Relaxed structures: BiSbSeTe2

In a sheet of BiSbSeTe2, every Bi atom was replaced by Ga or In. Each began in the structure of BiSbSeTe2, and the atoms and the in-plane lattice relaxed within its symmetry.

A sheet of GaSbSeTe2, unstable to distortion according to a learned potential, relaxed in r2SCAN (VASP):
5
Lattice="4.0848 0 0 -2.0424 3.5375 0 0 0 19.6934" pbc="T T F"
Te 0 2.358 6.711
Ga 2.042 1.179 8.05
Se 0 0 9.746
Sb 0 2.358 11.559
Te 2.042 1.179 13.336

A sheet of InSbSeTe2, relaxed in r2SCAN (VASP):
5
Lattice="4.208 0 0 -2.104 3.6442 0 0 0 19.907" pbc="T T F"
Te 0 2.429 6.666
In 2.104 1.215 8.158
Se 0 0 9.936
Sb 0 2.429 11.73
Te 2.104 1.215 13.452

A sheet of InSbSeTe2, held on the lattice of BiSbSeTe2, relaxed in r2SCAN (VASP):
5
Lattice="4.2627 0 0 -2.1314 3.6916 0 0 0 20.1269" pbc="T T F"
Te 0 2.461 6.823
In 2.131 1.231 8.287
Se 0 0 10.053
Sb 0 2.461 11.82
Te 2.131 1.231 13.516

A sheet of InSbSeTe2, held on the lattice of BiSbSeTe2, relaxed in PBEsol (VASP):
5
Lattice="4.2108 0 0 -2.1054 3.6467 0 0 0 20.1269" pbc="T T F"
Te 0 2.431 6.837
In 2.105 1.216 8.316
Se 0 0 10.06
Sb 0 2.431 11.788
Te 2.105 1.216 13.498
